Relaxed structures: In2Al3As5

One point defect at a time was put into In2Al3As5: In vacancy; As vacancy (next to 4 Al). The perfect cell has 30 atoms. Its lattice was held, and the atoms relaxed.

In2Al3As5 (Cm), relaxed in PBEsol (VASP):
{"group": "Cm", "cell": {"a": 7.144, "b": 20.667, "c": 4.129, "beta": 125.31}, "sites": [["Al", "2a", 0.4978, 0.5, 0.9978], ["Al", "4b", 0.4994, 0.0945, 0.9994], ["As", "2a", 0.2377, 0, 0.7376], ["As", "4b", 0.2355, 0.4064, 0.7354], ["As", "4b", 0.2719, 0.1941, 0.772], ["In", "4b", 0.0005, 0.1967, 0.0005]]}

A neutral In vacancy in In2Al3As5 (Cm), 30-atom cell, spin-polarized, relaxed in PBEsol (VASP):
29
Lattice="-4.1293 0 -5.8297 -8.2586 0 5.8297 2.0646 10.3334 2.9149" pbc="T T T"
Al -6.192 1.952 -2.933
Al -2.056 1.956 -2.887
As -8.265 1.946 -1.545
As -4.147 1.95 -1.514
As -4.134 6.288 -1.337
In -8.198 4.144 0.015
Al -4.181 8.337 0.041
In -4.253 4.072 0.099
As -2.051 8.337 1.339
As -6.196 0 1.386
As -2.061 4.034 1.548
As -6.22 8.198 1.475
As -10.308 4.008 1.587
As -6.236 4.358 1.81
Al -6.203 2.071 2.838
Al -10.31 10.327 2.919
Al -6.21 10.266 2.866
Al -2.064 10.301 2.881
In -10.189 6.244 2.98
In -2.198 6.255 2.969
As -8.237 1.951 4.309
As -7.833 6.324 4.265
As -4.499 6.309 4.331
As -8.249 10.317 4.328
As -0.011 10.303 4.309
In -8.224 4.184 5.76
Al -8.206 8.28 5.775
Al -4.125 8.314 5.825
As -6.182 8.373 7.228

A neutral As vacancy (next to 4 Al) in In2Al3As5 (Cm), 30-atom cell, spin-polarized, relaxed in PBEsol (VASP):
29
Lattice="-4.1293 0 -5.8297 -8.2586 0 5.8297 2.0646 10.3334 2.9149" pbc="T T T"
Al -6.183 1.947 -2.95
Al -2.087 1.455 -2.944
As -4.14 1.911 -1.555
As -8.28 1.993 -1.576
As -4.115 6.317 -1.364
Al -8.037 0 -0.218
Al -4.157 0 -0.015
In -4.127 4.069 -0.018
Al -4.118 8.387 -0.035
Al -0.022 8.879 -0.029
Al -12.249 0 0.095
In -8.307 4.068 0.071
As -6.216 8.341 1.339
As -6.217 0 1.428
As -2.058 0 1.357
As -2.075 8.423 1.36
As -6.195 4.026 1.593
As -2.05 4.017 1.551
As -10.346 3.748 1.662
Al -6.264 1.976 2.934
In -10.275 6.161 2.897
In -2.062 6.264 2.897
In -6.243 6.265 2.985
As -8.296 1.923 4.335
As -4.131 6.308 4.508
As -8.282 6.585 4.576
In -8.211 4.172 5.812
Al -4.199 8.357 5.848
As -6.231 8.411 7.25
